Relaxed structures: Fe9Pt2Ni

One point defect at a time was put into Fe9Pt2Ni: Ni vacancy; Fe-on-Pt antisite. The perfect cell has 48 atoms. Its lattice was held, and the atoms relaxed.

A neutral Ni vacancy in Fe9Pt2Ni (P4/mmm), 48-atom cell, spin-polarized, relaxed in PBEsol:
{"group": "I4/mmm", "cell": {"a": 7.417, "c": 20.887}, "sites": [["Fe", "8h", 0.2472, 0.2472, 0.5], ["Fe", "16m", 0.2493, 0.2493, 0.1616], ["Fe", "16n", 0, 0.2443, 0.073], ["Fe", "16n", 0, 0.2499, 0.2492], ["Fe", "16n", 0, 0.2512, 0.423], ["Ni", "2b", 0, 0, 0.5], ["Ni", "4c", 0, 0.5, 0], ["Pt", "4e", 0, 0, 0.1614], ["Pt", "4e", 0, 0, 0.3364], ["Pt", "8g", 0, 0.5, 0.1625]]}

A neutral Fe-on-Pt antisite in Fe9Pt2Ni (P4/mmm), 48-atom cell, spin-polarized, relaxed in PBEsol:
{"group": "I4mm", "cell": {"a": 7.417, "c": 20.887}, "sites": [["Fe", "2a", 0, 0, 0.1623], ["Fe", "8c", 0.2484, 0.2484, 0.1623], ["Fe", "8c", 0.2492, 0.2492, 0.0009], ["Fe", "8c", 0.2494, 0.2494, 0.3368], ["Fe", "8d", 0, 0.245, 0.2477], ["Fe", "8d", 0, 0.2475, 0.0789], ["Fe", "8d", 0, 0.2497, 0.5769], ["Fe", "8d", 0, 0.2502, 0.9233], ["Fe", "8d", 0, 0.2503, 0.7497], ["Fe", "8d", 0, 0.2507, 0.4233], ["Ni", "2a", 0, 0, 0.0014], ["Ni", "2a", 0, 0, 0.5002], ["Ni", "4b", 0, 0.5, 0.0013], ["Pt", "2a", 0, 0, 0.3365], ["Pt", "2a", 0, 0, 0.6635], ["Pt", "2a", 0, 0, 0.8363], ["Pt", "4b", 0, 0.5, 0.1635], ["Pt", "4b", 0, 0.5, 0.3355]]}
